Relaxed structures: In2GeHfO7

Biaxial strain was applied to In2GeHfO7 in the (001) plane. Positive strain is tensile. Indices refer to the conventional cell of the ordered crystal (Cm). The atoms and the rest of the lattice relaxed, so that the only stress is the imposed one.

In2GeHfO7 (Cm), -3% biaxial strain in the (001) plane, relaxed in PBEsol (VASP):
{"group": "Cm", "cell": {"a": 6.48, "b": 8.642, "c": 5.423, "beta": 99.27}, "sites": [["Ge", "2a", 0.2467, 0, 0.4057], ["Hf", "2a", 0.2364, 0.5, 0.5844], ["In", "4b", 0.4983, 0.1959, 0.0047], ["O", "2a", 0.0143, 0, 0.5198], ["O", "2a", 0.0841, 0.5, 0.2327], ["O", "2a", 0.4278, 0, 0.6909], ["O", "4b", 0.2411, 0.173, 0.2289], ["O", "4b", 0.256, 0.3157, 0.7996]]}

In2GeHfO7 (Cm), -1.5% biaxial strain in the (001) plane, relaxed in PBEsol (VASP):
{"group": "Cm", "cell": {"a": 6.58, "b": 8.775, "c": 5.351, "beta": 100.21}, "sites": [["Ge", "2a", 0.241, 0, 0.4066], ["Hf", "2a", 0.2385, 0.5, 0.5872], ["In", "4b", 0.4981, 0.1948, 0.0037], ["O", "2a", 0.0147, 0, 0.5262], ["O", "2a", 0.0881, 0.5, 0.2295], ["O", "2a", 0.4307, 0, 0.6904], ["O", "4b", 0.2395, 0.1694, 0.2258], ["O", "4b", 0.2559, 0.3163, 0.8006]]}

In2GeHfO7 (Cm), +1.5% biaxial strain in the (001) plane, relaxed in PBEsol (VASP):
{"group": "Cm", "cell": {"a": 6.78, "b": 9.043, "c": 5.212, "beta": 101.78}, "sites": [["Ge", "2a", 0.2666, 0.5, 0.5942], ["Hf", "2a", 0.2554, 0, 0.4064], ["In", "4b", 0.0022, 0.307, 0.9979], ["O", "2a", 0.0656, 0.5, 0.31], ["O", "2a", 0.4094, 0, 0.7731], ["O", "2a", 0.4852, 0.5, 0.4691], ["O", "4b", 0.2423, 0.1814, 0.1954], ["O", "4b", 0.2644, 0.3359, 0.7803]]}

In2GeHfO7 (Cm), +3% biaxial strain in the (001) plane, relaxed in PBEsol (VASP):
{"group": "Cm", "cell": {"a": 6.881, "b": 9.176, "c": 5.146, "beta": 102.54}, "sites": [["Ge", "2a", 0.2301, 0, 0.4046], ["Hf", "2a", 0.2485, 0.5, 0.5972], ["In", "4b", 0.4977, 0.1921, 0.0012], ["O", "2a", 0.0148, 0, 0.5318], ["O", "2a", 0.091, 0.5, 0.2266], ["O", "2a", 0.4353, 0, 0.6899], ["O", "4b", 0.2331, 0.162, 0.2165], ["O", "4b", 0.2593, 0.32, 0.8073]]}

In2GeHfO7 (Cm), +3% biaxial strain in the (001) plane, other dimensions held, relaxed in PBEsol (VASP):
{"group": "Cm", "cell": {"a": 6.881, "b": 9.176, "c": 5.286, "beta": 101.35}, "sites": [["Ge", "2a", 0.2318, 0, 0.404], ["Hf", "2a", 0.2456, 0.5, 0.5947], ["In", "4b", 0.498, 0.1919, 0.0039], ["O", "2a", 0.0118, 0, 0.5239], ["O", "2a", 0.0906, 0.5, 0.23], ["O", "2a", 0.4325, 0, 0.6849], ["O", "4b", 0.234, 0.1619, 0.2161], ["O", "4b", 0.2618, 0.3227, 0.8113]]}
